Computed properties of ZrTaSiSn (P3m1)

This crystal was built from ZrTaCSn (P-3m1) by rearranging the Zr and Ta atoms into a pattern of space group P3m1, then replacing C by Si.

r2SCAN: meta-GGA DFT (VASP), gave the structure
PBEsol: plane-wave DFT (GPAW), relaxed for itself
PET-MAD-S 1.6: machine-learned potential, relaxed for itself

Computing times, on virtual CPUs of a shared Intel Xeon server
Method | k-points | One run
r2SCAN (VASP) | 11×11×1 | not given
PBEsol (GPAW) | 11×11×1 | 3.3 min on 8 CPUs
OFR2 (VASP) | 11×11×1 | not given
PET-MAD-S 1.6 | n/a | under 1 s on 1 CPU
One run is the wall time to compute the 16-atom cell from scratch, at fixed geometry with those k-points, plus any analysis of its bands, orbitals and charges, which differs between methods.

The density of states is a broadened average over interpolated bands, and can be 20% or more from the value at the Fermi level itself.

The crystal is trigonal (P3m1). Its primitive cell in fractional coordinates:
a, b, c = 3.708, 3.708, 27.578 Å; α, β, γ = 90°, 90°, 120°
Si 0 0 0.9967
Si 0 0 0.4951
Si 0 0 0.2457
Si 0 0 0.7626
Zr 0.3333 0.6667 0.0512
Zr 0.3333 0.6667 0.5503
Zr 0.6667 0.3333 0.4396
Zr 0.3333 0.6667 0.7083
Ta 0.6667 0.3333 0.9484
Ta 0.3333 0.6667 0.1983
Ta 0.6667 0.3333 0.2931
Ta 0.6667 0.3333 0.8109
Sn 0.3333 0.6667 0.3632
Sn 0.3333 0.6667 0.8796
Sn 0.6667 0.3333 0.1279
Sn 0.6667 0.3333 0.6291

At 0 K, PET-MAD-S 1.6 finds no imaginary vibration in a supercell of 64 atoms.

Formation energy (eV/atom): r2SCAN gives −0.330, PBEsol gives −0.356, PET-MAD-S 1.6 gives −0.357
Volume per atom (Å³): r2SCAN gives 20.53, PBEsol gives 19.98, PET-MAD-S 1.6 gives 20.47
Bulk modulus (GPa): PET-MAD-S 1.6 gives 121
Density of states within 0.4 eV of E_F (states/eV per atom): r2SCAN gives 0.48, PBEsol gives 0.49

It has no band gap in r2SCAN, and the states at the Fermi level are mainly Ta d and Zr d.